Crystal record: WAlN (P4/nmm)

WAlN was built from TaAlN (P4/nmm; itself made from TaMoN by substitution) by replacing Ta by W.

How was it computed?
We optimised the atoms and lattice with plane-wave PBE in VASP, keeping the symmetry. For comparison we relaxed it with the machine-learned potential PET-OMAD-S.

Computing times, on virtual CPUs of a shared server
Method | k-points | One run
PBE (VASP) | 14×14×5 | 2.4 min on 1 CPU
r2SCAN (VASP) | 14×14×5 | 4 min on 1 CPU
PET-OMAD-S | n/a | under 1 s on 1 CPU
One run is the wall time to compute the 6-atom cell from scratch, at fixed geometry with those k-points, plus any analysis of its bands, orbitals and charges, which differs between methods.

A machine-learned potential finds that this structure, once disturbed, distorts and gains at least 35 meV per atom. The density of states is a broadened average over interpolated bands, and can be 20% or more from the value at the Fermi level itself.

What does the calculation predict?
Formation energy (eV/atom): PBE gives −0.072, PET-OMAD-S gives −0.278
Volume per atom (Å³): PBE gives 12.51, PET-OMAD-S gives 12.10
Density of states at E_F (states/eV per atom): PBE gives 0.28

It has no band gap in PBE, and the states at the Fermi level are mainly W d.

What is known of its stability?
At 0 K, PET-OMAD-S finds it unstable against strain.

Where are the atoms?
The crystal is tetragonal (P4/nmm). Its primitive cell in fractional coordinates:
a, b, c = 2.832, 2.832, 9.362 Å; α, β, γ = 90°, 90°, 90°
N 0 0.5 0.413
N 0.5 0 0.587
Al 0.5 0 0.8862
Al 0 0.5 0.1138
W 0 0.5 0.6615
W 0.5 0 0.3385